ScFe12B6 (R-3m)

The starting structure is that of ErCo12B6 (R-3m), with Co replaced by Fe, and Er replaced by Sc.

Method
VASP relaxed the atoms and the lattice in PBE, with PBE PAW potentials (B, Sc_sv, Fe_pv), a 520 eV cutoff, Gaussian smearing of 0.1 eV and 5×5×5 k-points along the computed cell's own vectors. The spins are collinear and spin–orbit coupling is left out, so no moment has an orbital part. An atom's moment is the part within a sphere round it, so the atoms' moments needn't add up to the cell's. In a test, such moments on V to Ni lay typically 0.2 to 0.4 μB from measured ordered moments. In a test, a search of spin orders like the one below ended with antiparallel spins for three in four known antiferromagnets, and with parallel ones for seven in eight ferromagnets.

Computing times, on virtual CPUs of a shared Intel Xeon server
Method | k-points | Work | Runs | Total CPU time
PBE (VASP) | 5×5×5 | 1 cell of 19 atoms, relaxed | 4 | 4.8 h
A total includes any relaxation, mostly from another method's geometry, and further runs for band edges, spin states, other properties or references, whose cells and meshes can differ.

The PBE formation energy is against the pure elements, each relaxed by the same method, and has no fitted corrections. In a test on known compounds, such values lay typically 0.05 eV per atom from measured enthalpies, and over 0.18 in one case of ten. It doesn't show whether the crystal is stable against other compounds.

Structure
The crystal is trigonal, R-3m (No. 166, hexagonal axes), with a = 9.509 Å, c = 7.336 Å. These and the sites are of the conventional cell, and the computed one has 19 atoms.

Element | Site | Position | Spin moment in PBE (μB)
B | 18h | 0.1781, 0.3561, 0.0575 | −0.12
Sc | 3a | 0, 0, 0 | −0.23
Fe | 18g | 0, 0.3721, 1/2 | 1.24
Fe | 18h | 0.0882, 0.1763, 0.3595 | 2.13

Results
Net spin moment of the 19-atom cell: PBE gives 18.94 μB
Formation energy: PBE gives −0.261 eV/atom
Volume: PBE gives 10.08 Å³ per atom

In PBE the state given has parallel spins, and no gap or one of under 0.1 eV. Its spins started with sizes of 3 μB on Fe. The crystal was first relaxed from a start with parallel spins, and two other patterns of signs were then tried at that geometry. The first state is the one given. The nearest other had antiparallel spins that don't cancel, with a net moment of 0.29 μB for this cell, and lay 70 meV per atom of Fe above it. An order that wasn't tried may lie lower. The relaxation kept the symmetry of the atoms and their starting spins. Any distortions of under 0.02 Å were then averaged out.